Relaxed structures: Pb3S2Se

In Pb3S2Se, every Pb atom was replaced by Mg or Cd. Each began in the structure of Pb3S2Se, and the atoms and the lattice relaxed within its symmetry.

Pb3S2Se (Immm), relaxed in PBEsol (GPAW):
{"group": "Immm", "cell": {"a": 4.213, "b": 5.968, "c": 12.646}, "sites": [["Pb", "2c", 0, 0, 0.5], ["Pb", "4i", 0, 0, 0.1729], ["S", "4j", 0, 0.5, 0.165], ["Se", "2b", 0, 0.5, 0.5]]}

Pb3S2Se (Immm), relaxed in rVV10 (our DFT code):
{"group": "Immm", "cell": {"a": 4.31, "b": 6.108, "c": 12.943}, "sites": [["Pb", "2c", 0, 0, 0.5], ["Pb", "4i", 0, 0, 0.1729], ["S", "4j", 0, 0.5, 0.1652], ["Se", "2b", 0, 0.5, 0.5]]}

Pb3S2Se (Immm), relaxed in OFR2 (VASP):
{"group": "Immm", "cell": {"a": 4.226, "b": 5.987, "c": 12.685}, "sites": [["Pb", "2c", 0, 0, 0.5], ["Pb", "4i", 0, 0, 0.1727], ["S", "4j", 0, 0.5, 0.1651], ["Se", "2b", 0, 0.5, 0.5]]}

Pb3S2Se (Immm), relaxed in LDA (CP2K):
{"group": "Immm", "cell": {"a": 4.153, "b": 5.882, "c": 12.46}, "sites": [["Pb", "2c", 0, 0, 0.5], ["Pb", "4i", 0, 0, 0.1726], ["S", "4j", 0, 0.5, 0.1649], ["Se", "2b", 0, 0.5, 0.5]]}

Mg3S2Se (Immm), relaxed in PBEsol (GPAW):
{"group": "Immm", "cell": {"a": 3.723, "b": 5.277, "c": 11.184}, "sites": [["Mg", "2c", 0, 0, 0.5], ["Mg", "4i", 0, 0, 0.175], ["S", "4j", 0, 0.5, 0.1661], ["Se", "2b", 0, 0.5, 0.5]]}

Mg3S2Se (Immm), relaxed in rVV10 (our DFT code):
{"group": "Immm", "cell": {"a": 3.77, "b": 5.346, "c": 11.329}, "sites": [["Mg", "2c", 0, 0, 0.5], ["Mg", "4i", 0, 0, 0.1755], ["S", "4j", 0, 0.5, 0.1665], ["Se", "2b", 0, 0.5, 0.5]]}

Mg3S2Se (Immm), relaxed in OFR2 (VASP):
{"group": "Immm", "cell": {"a": 3.707, "b": 5.255, "c": 11.137}, "sites": [["Mg", "2c", 0, 0, 0.5], ["Mg", "4i", 0, 0, 0.1746], ["S", "4j", 0, 0.5, 0.1662], ["Se", "2b", 0, 0.5, 0.5]]}

Mg3S2Se (Immm), relaxed in LDA (CP2K):
{"group": "Immm", "cell": {"a": 3.717, "b": 5.268, "c": 11.165}, "sites": [["Mg", "2c", 0, 0, 0.5], ["Mg", "4i", 0, 0, 0.1744], ["S", "4j", 0, 0.5, 0.1663], ["Se", "2b", 0, 0.5, 0.5]]}

Cd3S2Se (Immm), relaxed in PBEsol (GPAW):
{"group": "Immm", "cell": {"a": 3.857, "b": 5.481, "c": 11.612}, "sites": [["Cd", "2c", 0, 0, 0.5], ["Cd", "4i", 0, 0, 0.1746], ["S", "4j", 0, 0.5, 0.1661], ["Se", "2b", 0, 0.5, 0.5]]}

Cd3S2Se (Immm), relaxed in rVV10 (our DFT code):
{"group": "Immm", "cell": {"a": 3.956, "b": 5.62, "c": 11.908}, "sites": [["Cd", "2c", 0, 0, 0.5], ["Cd", "4i", 0, 0, 0.1747], ["S", "4j", 0, 0.5, 0.1664], ["Se", "2b", 0, 0.5, 0.5]]}

Cd3S2Se (Immm), relaxed in LDA (CP2K):
{"group": "Immm", "cell": {"a": 3.848, "b": 5.465, "c": 11.581}, "sites": [["Cd", "2c", 0, 0, 0.5], ["Cd", "4i", 0, 0, 0.1741], ["S", "4j", 0, 0.5, 0.1661], ["Se", "2b", 0, 0.5, 0.5]]}
